Relaxed structures: TlSnCl3

In TlSnCl3, one Sn atom in 6 was replaced by Ga, In or Bi. All runs used one cell of 30 atoms, in which the atoms and the lattice relaxed.

TlSnCl3 (P-1), relaxed in rVV10:
{"group": "P-1", "cell": {"a": 4.238, "b": 8.366, "c": 8.655, "alpha": 91.48, "beta": 90.0, "gamma": 104.67}, "sites": [["Cl", "2i", 0.1033, 0.2068, 0.0382], ["Cl", "2i", 0.249, 0.498, 0.6859], ["Cl", "2i", 0.4507, 0.9017, 0.3163], ["Sn", "2i", 0.3273, 0.6546, 0.1224], ["Tl", "2i", 0.11, 0.2197, 0.4058]]}

Ga substituting for Sn in TlSnCl3 (P-1), 1 in 6, spin-polarized, relaxed in rVV10:
30
Lattice="-0.3865 -4.2087 8.6464 8.0555 -6.2832 0.1813 8.0778 6.3117 0.1677" pbc="T T T"
Cl 1.625 -0.027 0.374
Cl 9.628 -2.025 0.538
Cl 9.67 2.12 0.523
Sn 5.238 -4.118 1.164
Sn 13.273 -2.091 1.34
Ga 5.466 0.061 1.348
Cl 3.983 -2.094 2.734
Cl 7.184 -4.152 2.84
Cl 12.015 -4.33 2.911
Cl 7.203 -0.019 2.928
Cl 12.037 0.091 2.923
Cl 7.12 4.194 2.882
Tl 9.713 -6.336 3.718
Tl 9.759 -2.105 3.734
Tl 9.661 2.149 3.71
Tl 6.082 -6.253 5.283
Tl 6.067 -2.117 5.281
Tl 6.074 2.069 5.282
Cl 3.672 -4.17 5.97
Cl 3.756 -0.046 6.024
Cl 8.626 -4.172 6.063
Cl 8.616 -0.02 6.077
Cl 8.523 -8.382 6.157
Cl 11.896 -2.074 6.171
Sn 2.427 -2.125 7.684
Sn 10.496 -4.185 7.843
Sn 10.545 0.039 7.819
Cl 5.861 -5.986 8.484
Cl 5.901 -2.323 8.512
Cl 14.086 -4.276 8.616

In substituting for Sn in TlSnCl3 (P-1), 1 in 6, spin-polarized, relaxed in rVV10:
30
Lattice="-0.3658 -4.22 8.6771 8.0695 -6.331 0.1876 8.0693 6.3308 0.1884" pbc="T T T"
Cl 1.67 0.001 0.387
Cl 9.698 -2.114 0.569
Cl 9.69 2.11 0.56
Sn 5.241 -4.214 1.17
In 5.333 -0.003 1.316
Sn 13.3 -2.113 1.363
Cl 3.955 -2.051 2.775
Cl 7.16 -4.201 2.887
Cl 7.152 4.209 2.888
Cl 12.028 -4.283 2.964
Cl 7.258 -0.011 3.006
Cl 12.013 0.006 2.99
Tl 9.683 2.125 3.745
Tl 9.677 -6.334 3.753
Tl 9.712 -2.119 3.764
Tl 6.077 -6.327 5.29
Tl 6.085 -2.109 5.302
Tl 6.091 2.104 5.311
Cl 3.738 -4.22 5.998
Cl 3.766 0.006 6.031
Cl 8.587 -8.439 6.144
Cl 8.6 -4.22 6.143
Cl 11.853 -2.118 6.226
Cl 8.621 -0.001 6.164
Sn 2.47 -2.124 7.666
Sn 10.507 -4.221 7.878
Sn 10.556 0.015 7.874
Cl 5.978 -6.243 8.475
Cl 5.963 -2.193 8.482
Cl 14.133 -4.221 8.679

Bi substituting for Sn in TlSnCl3 (P-1), 1 in 6, spin-polarized, relaxed in rVV10:
30
Lattice="-0.3604 -4.3958 8.7117 7.8652 -6.4926 0.2302 7.9722 6.6308 0.2068" pbc="T T T"
Cl 9.41 -1.99 0.445
Cl 1.96 0.112 0.526
Cl 9.694 2.104 0.593
Sn 5.07 -4.421 1.347
Sn 13.179 -2.001 1.318
Bi 4.809 0.134 1.448
Cl 7.115 -4.335 2.94
Cl 3.769 -2.575 2.94
Cl 7.007 0.098 2.925
Cl 7.112 4.456 2.952
Cl 11.735 -4.161 3.115
Cl 11.833 0.198 3.143
Tl 9.486 -2.024 3.659
Tl 9.414 2.192 3.816
Tl 9.448 -6.569 3.886
Tl 6.01 -2.207 5.334
Tl 5.972 -6.458 5.397
Tl 6.025 2.239 5.381
Cl 3.779 -0.056 5.957
Cl 3.597 -4.374 6.13
Cl 8.524 -4.263 6.135
Cl 8.372 -0.02 6.104
Cl 8.354 -8.715 6.255
Cl 11.655 -1.979 6.259
Sn 2.531 -2.157 7.627
Sn 10.337 -0.074 7.796
Sn 10.369 -4.401 7.917
Cl 6.042 -1.874 8.469
Cl 5.473 -6.346 8.643
Cl 14.075 -4.396 8.776
